LiLaCu4Ge4 (P4mm)

LiLaCu4Ge4 was derived from LiLaAu4Ge4 (P4mm; itself made from LaPt2Ge2 by substitution) by replacing Au by Cu.

VASP relaxed the cell in PBEsol, with PBE PAW potentials (Li_sv, Cu, Ge_d, La), a 520 eV cutoff, Gaussian smearing of 0.1 eV. A copy was also relaxed with the machine-learned potential MACE-MPA-0.

Computing times, on virtual CPUs of a shared server
Method | k-points | One run
PBEsol (VASP) | 8×8×3 | 3.6 min on 2 CPUs
r2SCAN (VASP) | 8×8×3 | 10 min on 2 CPUs
MACE-MPA-0 | n/a | under 1 s on 1 CPU
One run is the wall time to compute the 10-atom cell from scratch, at fixed geometry with those k-points, plus any analysis of its bands, orbitals and charges, which differs between methods.

A machine-learned potential finds that this structure, once disturbed, distorts and gains at least 41 meV per atom. The density of states is a broadened average over interpolated bands, and can be 20% or more from the value at the Fermi level itself.

The crystal is tetragonal (P4mm). Its primitive cell in POSCAR format:
LiLaCu4Ge4
1.0
4.1266 0 0
0 4.1266 0
0 0 9.9704
Li Ge La Cu
1 4 1 4
Direct
0.5 0.5 0.7743
0.5 0 0.5051
0 0.5 0.5051
0 0 0.8646
0.5 0.5 0.1238
0 0 0.246
0.5 0 0.9928
0 0.5 0.9928
0 0 0.6307
0.5 0.5 0.3649

At 0 K, MACE-MPA-0 finds almost no stiffness against one strain.

Property | Method and value
Formation energy (eV/atom) | PBEsol gives −0.287, MACE-MPA-0 gives −0.283
Volume per atom (Å³) | PBEsol gives 16.98, MACE-MPA-0 gives 17.79
Density of states at E_F (states/eV per atom) | PBEsol gives 0.43

It has no band gap in PBEsol.